Relaxed structures: SrSbAsO6

One point defect at a time was put into SrSbAsO6: O interstitial; As interstitial; Cu interstitial. The perfect cell has 27 atoms. Its lattice was held, and the atoms relaxed.

SrSbAsO6 (P312), relaxed in r2SCAN+rVV10:
{"group": "P312", "cell": {"a": 5.08, "c": 5.377}, "sites": [["As", "1f", "2/3", "1/3", 0.5], ["O", "6l", 0.3896, 0.0205, 0.3015], ["Sb", "1d", "1/3", "2/3", 0.5], ["Sr", "1a", 0, 0, 0]]}

A neutral O interstitial in SrSbAsO6 (P312), 27-atom cell, relaxed in r2SCAN:
28
Lattice="2.5446 -4.4073 -5.4187 -5.0892 0 -5.4187 2.5446 4.4073 -5.4187" pbc="T T T"
O 3.271 0.043 -12.629
O -1.417 -2.761 -12.508
O -0.911 2.708 -11.866
Sr 0.03 0.11 -10.94
O 2.076 0.054 -9.355
O 1.597 -2.792 -9.296
O -0.793 -1.693 -9.272
O -1.068 1.646 -9.305
O 1.657 2.634 -9.335
O -3.146 0.066 -9.116
Sb 0.004 2.944 -8.274
As 0.118 -2.969 -8.239
Sb 2.625 -1.488 -8.207
As 2.463 1.414 -8.211
As -2.475 1.501 -8.161
Sb -2.337 -1.408 -8.081
O 0.868 1.441 -7.327
O -1.637 2.803 -7.179
O -1.305 -2.808 -7.137
O 1.002 -1.767 -7.131
O 3.116 0.088 -7.103
O -1.7 0.202 -7.127
O 2.816 2.676 -6.888
Sr 0.151 -0.028 -5.456
Sr 2.494 -4.222 -5.386
O -3.097 0.122 -3.904
O 1.705 2.682 -3.85
O 1.528 -2.667 -3.591

A neutral O interstitial in SrSbAsO6 (P312), 27-atom cell, relaxed in PBEsol:
28
Lattice="2.5504 -4.4175 -5.3898 -5.1009 0 -5.3898 2.5504 4.4175 -5.3898" pbc="T T T"
O 3.285 0.046 -12.545
O -1.423 -2.768 -12.425
O -0.917 2.701 -11.793
Sr 0.027 0.116 -10.885
O 1.603 -2.802 -9.262
O 2.074 0.055 -9.323
O -1.069 1.649 -9.267
O 1.66 2.642 -9.3
O -0.789 -1.694 -9.24
O -3.157 0.07 -9.084
As 0.12 -2.974 -8.195
Sb 2.631 -1.491 -8.164
As 2.468 1.416 -8.171
Sb 0.004 2.952 -8.225
As -2.482 1.506 -8.115
Sb -2.341 -1.411 -8.045
O 0.869 1.442 -7.27
O -1.31 -2.817 -7.085
O 1.002 -1.767 -7.079
O 3.129 0.089 -7.053
O -1.704 0.203 -7.073
O -1.644 2.814 -7.122
O 2.826 2.68 -6.837
Sr 2.506 -4.237 -5.358
Sr 0.146 -0.032 -5.426
O -3.106 0.123 -3.897
O 1.713 2.692 -3.843
O 1.533 -2.675 -3.598

A neutral O interstitial in SrSbAsO6 (P312), 27-atom cell, relaxed in r2SCAN+rVV10:
28
Lattice="2.5401 -4.3996 -5.3772 -5.0802 0 -5.3772 2.5401 4.3996 -5.3772" pbc="T T T"
O 3.27 0.04 -12.535
O -1.414 -2.751 -12.399
O -0.913 2.699 -11.758
Sr 0.03 0.103 -10.854
O 2.08 0.054 -9.299
O 1.654 2.628 -9.281
O 1.594 -2.784 -9.237
O -0.792 -1.687 -9.205
O -1.069 1.635 -9.239
O -3.145 0.064 -9.04
As 0.118 -2.964 -8.181
As 2.459 1.413 -8.152
Sb 0.002 2.938 -8.221
Sb 2.621 -1.485 -8.145
As -2.471 1.498 -8.092
Sb -2.332 -1.406 -8.009
O 0.864 1.435 -7.274
O -1.302 -2.809 -7.074
O 1.001 -1.766 -7.069
O -1.696 0.203 -7.055
O -1.632 2.802 -7.118
O 3.108 0.091 -7.04
O 2.808 2.678 -6.834
Sr 0.163 -0.028 -5.413
Sr 2.478 -4.207 -5.344
O -3.095 0.124 -3.889
O 1.704 2.675 -3.828
O 1.528 -2.66 -3.568

A neutral As interstitial in SrSbAsO6 (P312), 27-atom cell, spin-polarized, relaxed in r2SCAN:
28
Lattice="2.5446 -4.4073 -5.4187 -5.0892 0 -5.4187 2.5446 4.4073 -5.4187" pbc="T T T"
O 1.68 -0.036 -14.227
O -1.743 2.525 -12.478
O 3.256 0.064 -12.38
O -1.591 -2.426 -12.175
Sr -0.122 0.137 -10.913
Sr -2.454 -4.34 -10.772
O -2.648 0.153 -10.604
O -0.776 -1.966 -9.29
O 1.833 0.08 -9.327
As -2.699 1.208 -9.308
O -1.037 1.827 -9.344
O 1.567 2.686 -9.138
Sb 2.501 -1.48 -8.311
Sb -2.515 -1.499 -8.16
As 2.539 1.429 -8.233
As 0.021 -3.022 -8.081
Sb 0.022 2.886 -7.938
O 3.437 0.028 -7.512
O 0.919 -1.702 -7.177
O 0.967 1.374 -7.152
O -1.419 -2.681 -6.959
As -2.495 1.373 -6.873
O -1.369 2.683 -6.465
O -2.459 0.116 -5.778
Sr -0.011 -0.361 -5.436
O 1.414 2.659 -4.251
O 1.414 -2.622 -3.955
O -0.924 1.355 -3.678

A neutral As interstitial in SrSbAsO6 (P312), 27-atom cell, spin-polarized, relaxed in PBEsol:
28
Lattice="2.5504 -4.4175 -5.3898 -5.1009 0 -5.3898 2.5504 4.4175 -5.3898" pbc="T T T"
O 1.683 -0.046 -14.17
O -1.742 2.544 -12.405
O 3.268 0.068 -12.302
O -1.624 -2.418 -12.067
O 1.197 -1.715 -11.761
Sr -0.129 0.15 -10.852
Sr -2.46 -4.357 -10.715
O -0.776 -1.976 -9.267
O 1.835 0.085 -9.292
As -2.718 1.185 -9.251
O -1.039 1.799 -9.281
O 1.562 2.693 -9.106
Sb 2.505 -1.479 -8.27
As 2.55 1.438 -8.197
Sb -2.518 -1.491 -8.119
As 0.021 -3.031 -8.043
Sb 0.02 2.888 -7.883
O 3.466 0.034 -7.476
O 0.91 -1.696 -7.136
O 0.98 1.376 -7.093
O -1.422 -2.691 -6.914
As -2.514 1.414 -6.817
O -2.457 0.083 -5.791
Sr -0.011 -0.36 -5.408
O 2.444 0.132 -5.175
O 1.425 2.663 -4.237
O 1.414 -2.613 -3.96
O -0.919 1.351 -3.671

A neutral As interstitial in SrSbAsO6 (P312), 27-atom cell, spin-polarized, relaxed in r2SCAN+rVV10:
28
Lattice="2.5401 -4.3996 -5.3772 -5.0802 0 -5.3772 2.5401 4.3996 -5.3772" pbc="T T T"
O 1.654 -0.036 -14.092
O -1.738 2.516 -12.371
O 3.25 0.066 -12.268
O -1.589 -2.417 -12.078
Sr -0.122 0.138 -10.838
Sr -2.449 -4.326 -10.679
O -2.635 0.136 -10.532
O 1.83 0.082 -9.272
O -1.035 1.832 -9.282
O -0.778 -1.967 -9.228
As -2.692 1.206 -9.248
O 1.558 2.687 -9.068
Sb 2.498 -1.48 -8.26
As 2.537 1.428 -8.177
Sb -2.511 -1.486 -8.095
As 0.02 -3.015 -8.011
Sb 0.02 2.879 -7.864
O 3.455 0.026 -7.48
O 0.923 -1.692 -7.123
O 0.97 1.36 -7.093
O -1.409 -2.655 -6.885
As -2.49 1.368 -6.812
O -1.355 2.663 -6.384
O -2.466 0.105 -5.721
Sr -0.012 -0.36 -5.395
O 1.397 2.64 -4.257
O 1.405 -2.594 -3.943
O -0.927 1.342 -3.653

A neutral Cu interstitial in SrSbAsO6 (P312), 27-atom cell, relaxed in r2SCAN:
28
Lattice="2.5446 -4.4073 -5.4187 -5.0892 0 -5.4187 2.5446 4.4073 -5.4187" pbc="T T T"
O -1.576 -2.918 -12.48
O -1.655 2.717 -12.473
O 3.036 0.11 -12.393
Cu -0.938 -2.403 -10.823
Sr 0.078 0.296 -10.837
O -3.193 0.099 -9.256
O -1.128 1.713 -9.253
O -0.691 -4.225 -9.172
O -0.811 -1.593 -9.166
O 1.903 0.065 -9.173
O 1.581 2.692 -9.21
O 1.48 -2.817 -9.1
Sb -2.592 -1.44 -8.175
As -2.574 1.454 -8.186
Sb 2.49 -1.453 -8.052
As 2.511 1.482 -8.114
Sb -0.068 2.971 -8.114
As -0.007 -2.915 -8.041
O -1.521 -2.673 -7.063
O -1.916 0.117 -7.127
O -1.782 2.701 -7.055
O 0.857 -1.702 -6.971
O 3.153 0.085 -7.008
O 0.998 1.683 -7.017
Sr -0.06 0.028 -5.404
Sr 2.322 4.182 -5.39
O 1.497 -2.783 -3.8
O 1.548 2.644 -3.745

A neutral Cu interstitial in SrSbAsO6 (P312), 27-atom cell, relaxed in PBEsol:
28
Lattice="2.5504 -4.4175 -5.3898 -5.1009 0 -5.3898 2.5504 4.4175 -5.3898" pbc="T T T"
O -1.58 -2.937 -12.401
O -1.672 2.726 -12.398
O 3.042 0.11 -12.303
Cu -0.922 -2.419 -10.765
Sr 0.074 0.287 -10.782
O -3.203 0.099 -9.231
O -1.13 1.719 -9.227
O 1.594 2.701 -9.172
O -0.691 -4.226 -9.14
O 1.487 -2.825 -9.06
O -0.802 -1.591 -9.129
O 1.898 0.075 -9.132
As -2.579 1.455 -8.15
Sb -2.603 -1.446 -8.137
As 2.513 1.487 -8.07
Sb -0.067 2.977 -8.07
As -0.005 -2.921 -7.99
Sb 2.496 -1.45 -8.004
O -1.916 0.115 -7.081
O -1.527 -2.679 -7.007
O 3.164 0.099 -6.958
O 1.003 1.677 -6.968
O -1.792 2.702 -7.001
O 0.857 -1.703 -6.91
Sr -0.068 0.032 -5.375
Sr 2.333 4.2 -5.359
O 1.491 -2.8 -3.793
O 1.55 2.652 -3.744

A neutral Cu interstitial in SrSbAsO6 (P312), 27-atom cell, relaxed in r2SCAN+rVV10:
28
Lattice="2.5401 -4.3996 -5.3772 -5.0802 0 -5.3772 2.5401 4.3996 -5.3772" pbc="T T T"
O -1.575 -2.928 -12.39
O -1.648 2.717 -12.371
O 3.021 0.109 -12.283
Sr 0.074 0.288 -10.754
Cu -0.907 -2.416 -10.74
O -3.179 0.097 -9.206
O -1.13 1.719 -9.197
O -0.699 -4.209 -9.104
O -0.797 -1.582 -9.091
O 1.898 0.059 -9.109
O 1.572 2.69 -9.149
O 1.474 -2.818 -9.03
Sb -2.585 -1.436 -8.116
As -2.573 1.45 -8.134
As 2.505 1.48 -8.051
Sb -0.072 2.968 -8.051
As -0.008 -2.906 -7.969
Sb 2.486 -1.452 -7.987
O -1.909 0.122 -7.073
O -1.518 -2.66 -6.995
O 0.991 1.684 -6.954
O -1.79 2.7 -6.999
O 0.861 -1.704 -6.897
O 3.148 0.081 -6.943
Sr -0.064 0.03 -5.363
Sr 2.322 4.182 -5.349
O 1.498 -2.777 -3.783
O 1.539 2.635 -3.731
